Relaxed structures: TiSi2TaC4

The amount of P in TiSi2TaC4 was varied, by putting it in place of one Si atom (site 1 of 2) in cells of 32 and 16 atoms. In each cell the atoms and the lattice relaxed.

P substituting for Si (site 1 of 2) in TiSi2TaC4 (P3m1), 12.5% P, relaxed in PBE (GPAW):
{"group": "P3m1", "cell": {"a": 6.382, "c": 10.992}, "sites": [["C", "1a", 0, 0, 0.4692], ["C", "1a", 0, 0, 0.9907], ["C", "1b", "1/3", "2/3", 0.2578], ["C", "1c", "2/3", "1/3", 0.7622], ["C", "3d", 0.0007, 0.5003, 0.9918], ["C", "3d", 0.0056, 0.5028, 0.4874], ["C", "3d", 0.167, 0.334, 0.7629], ["C", "3d", 0.3264, 0.1632, 0.2575], ["P", "1a", 0, 0, 0.3054], ["Si", "1a", 0, 0, 0.814], ["Si", "3d", 0.0012, 0.5006, 0.8178], ["Si", "3d", 0.0059, 0.5029, 0.3103], ["Ta", "1c", "2/3", "1/3", 0.5678], ["Ta", "3d", 0.16, 0.3201, 0.5664], ["Ti", "1b", "1/3", "2/3", 0.0624], ["Ti", "3d", 0.3316, 0.1658, 0.0601]]}

P substituting for Si (site 1 of 2) in TiSi2TaC4 (P3m1), 25% P, relaxed in PBE (GPAW):
16
Lattice="0 -2.7539 -1.5899 0 2.7539 -1.5899 22.0632 0 0" pbc="T T T"
Ta 6.299 -0.918 -1.59
C 8.448 -0.918 -1.59
Ta 17.268 -0.918 -1.59
C 19.418 -0.918 -1.59
P 3.501 0.918 -1.59
C 5.253 0.918 -1.59
Si 9.04 0.918 -1.59
C 10.954 0.918 -1.59
Si 14.398 0.918 -1.59
C 16.356 0.918 -1.59
Si 20.022 0.918 -1.59
C 21.938 0.918 -1.59
Ti 0.633 0 0
C 2.847 0 0
Ti 11.739 0 0
C 13.863 0 0
